Relaxed structures: MgCd2Hg4Te7

In MgCd2Hg4Te7, one Cd atom in 4 (site 2 of 2) was replaced by Al or In. All runs used one cell of 28 atoms, in which the atoms and the lattice relaxed.

Al substituting for Cd (site 2 of 2) in MgCd2Hg4Te7 (P1), 1 in 4, relaxed in r2SCAN:
28
Lattice="-0.0007 9.2934 0.0006 -10.0778 -2.3226 -0.0283 -4.2144 4.6477 10.4881" pbc="T T T"
Hg -0.017 4.604 0.024
Hg -0.049 0.055 0.058
Te -4.78 2.333 0.962
Te -4.884 6.958 1.122
Mg -6.347 0.016 1.437
Mg -6.411 4.63 1.406
Te -1.114 4.657 2.633
Te -1.097 9.281 2.681
Hg -2.714 6.965 2.977
Hg -2.652 2.327 3.059
Te -7.371 9.344 4.042
Te -7.317 4.597 4.064
Hg -8.857 6.951 4.312
Hg -9.017 2.348 4.41
Te -3.704 2.285 5.716
Te -3.614 7.01 5.685
Hg -5.195 4.694 5.969
Hg -5.32 9.241 5.977
Te -10.038 2.31 7.078
Te -9.876 6.979 7.152
Cd -11.54 4.665 7.507
Cd -11.595 9.271 7.505
Te -6.464 4.777 8.64
Te -6.477 9.168 8.651
Al -7.961 6.969 8.991
Cd -7.991 11.625 9.013
Te -12.668 4.645 10.1
Te -12.767 9.305 10.086

Al substituting for Cd (site 2 of 2) in MgCd2Hg4Te7 (P1), 1 in 4, relaxed in PBEsol:
28
Lattice="-0.0006 9.214 0.0006 -9.9797 -2.3028 -0.0091 -4.193 4.6079 10.4043" pbc="T T T"
Hg -0.025 4.565 0.016
Hg -0.032 0.047 0.055
Te -4.718 2.316 0.977
Te -4.81 6.897 1.128
Mg -6.286 0.011 1.44
Mg -6.356 4.595 1.404
Te -1.092 4.617 2.607
Te -1.078 9.204 2.654
Hg -2.623 2.308 3.022
Hg -2.667 6.907 2.974
Te -7.268 4.57 4.05
Te -7.313 9.251 4.033
Hg -8.921 2.322 4.397
Hg -8.807 6.895 4.351
Te -3.685 2.277 5.643
Te -3.604 6.94 5.632
Hg -5.264 9.172 5.944
Hg -5.182 4.649 5.956
Te -9.955 2.291 7.027
Te -9.824 6.919 7.102
Cd -11.507 9.203 7.444
Cd -11.455 4.615 7.455
Te -6.406 4.714 8.579
Te -6.42 9.111 8.574
Al -7.891 6.91 8.923
Cd -7.934 11.523 8.952
Te -12.574 4.609 10.02
Te -12.672 9.219 9.996

In substituting for Cd (site 2 of 2) in MgCd2Hg4Te7 (P1), 1 in 4, relaxed in r2SCAN:
28
Lattice="-0.0092 9.3506 0.0022 -10.1172 -2.3276 -0.0089 -4.2568 4.6821 10.5387" pbc="T T T"
Hg -10.088 2.328 0.035
Hg -10.1 7.032 0.047
Te -4.907 7.017 1.129
Te -4.855 2.345 1.156
Mg -6.401 0.001 1.489
Mg -6.419 4.684 1.479
Te -1.103 4.702 2.642
Te -1.11 9.341 2.654
Hg -2.72 7.014 2.982
Hg -2.61 2.35 3.08
Te -7.415 4.658 4.103
Te -7.445 9.385 4.096
Hg -8.971 7.009 4.385
Hg -9.055 2.354 4.473
Te -3.735 2.334 5.7
Te -3.699 7.03 5.676
Hg -5.279 4.706 5.981
Hg -5.327 9.327 5.979
Te -10.112 2.347 7.132
Te -10.102 7.026 7.109
Cd -11.681 4.674 7.538
Cd -11.7 9.372 7.536
Te -6.408 4.678 8.67
Te -6.417 9.374 8.672
In -8.006 7.024 9.051
Cd -8.048 11.7 9.063
Te -12.749 4.688 10.163
Te -12.776 9.367 10.161

In substituting for Cd (site 2 of 2) in MgCd2Hg4Te7 (P1), 1 in 4, relaxed in PBEsol:
28
Lattice="-0.0121 9.2478 0.0033 -10.0165 -2.2988 -0.0005 -4.2251 4.6331 10.4709" pbc="T T T"
Hg -9.996 2.315 0.035
Hg -10.007 6.951 0.045
Te -4.818 6.947 1.132
Te -4.794 2.323 1.168
Mg -6.344 -0.002 1.49
Mg -6.353 4.645 1.479
Te -1.079 4.642 2.621
Te -1.084 9.242 2.631
Hg -2.598 2.317 3.041
Hg -2.67 6.938 2.984
Te -7.36 4.616 4.086
Te -7.383 9.276 4.092
Hg -8.914 6.935 4.414
Hg -8.97 2.327 4.466
Te -3.7 2.319 5.637
Te -3.681 6.95 5.626
Hg -5.255 4.648 5.96
Hg -5.277 9.239 5.958
Te -10.024 2.328 7.091
Te -10.035 6.955 7.064
Cd -11.593 4.625 7.492
Cd -11.61 9.277 7.487
Te -6.337 4.606 8.607
Te -6.346 9.292 8.609
In -7.931 6.946 8.994
Cd -7.983 11.571 9.006
Te -12.644 4.644 10.094
Te -12.658 9.27 10.09
